K2BiNbO6 (P4/mmm)

This crystal was derived from K2TaNbO6 (P4/mmm; itself made from KNbO3 by substitution) by replacing Ta by Bi.

How was it computed?
Structure relaxed by PBEsol in the program Quantum ESPRESSO. Also run on that structure: LAK (VASP). Relaxed separately: the machine-learned potential SevenNet-0.

Computing times, on virtual CPUs of a shared server
Method | k-points | One run
PBEsol (Quantum ESPRESSO) | 8×8×4 | 2.6 min on 8 CPUs
LAK (VASP) | 8×8×4 | not given
SevenNet-0 | n/a | under 1 s on 1 CPU
One run is the wall time to compute the 10-atom cell from scratch, at fixed geometry with those k-points, plus any analysis of its bands, orbitals and charges, which differs between methods.

A machine-learned potential finds that this structure, once disturbed, distorts and gains at least 26 meV per atom. The density of states is a broadened average over interpolated bands, and can be 20% or more from the value at the Fermi level itself. The orbitals' densities at the program's own Fermi level add up to more than the PBEsol density of states. Two such values in three are over 10% too low, and some by half.

What does the calculation predict?
Property | Method and value
Formation energy (eV/atom) | PBEsol gives −1.831
Volume per atom (Å³) | PBEsol gives 13.68, SevenNet-0 gives 14.44
Bulk modulus (GPa) | SevenNet-0 gives 109
Density of states at E_F (states/eV per atom) | PBEsol gives 0.17, LAK gives 0.10

It has no band gap in PBEsol, and the states at the Fermi level are mainly O p.

What is known of its stability?
At 0 K, SevenNet-0 finds it unstable, with imaginary vibration at the zone centre (down to 278i cm⁻¹).

Where are the atoms?
The crystal is tetragonal, P4/mmm (No. 123), with a = 4.091 Å, c = 8.176 Å. Its sites are O 2f (0, 1/2, 0), 2h (1/2, 1/2, 0.238), 2e (0, 1/2, 1/2); K 2g (0, 0, 0.243); Nb 1c (1/2, 1/2, 0); Bi 1d (1/2, 1/2, 1/2).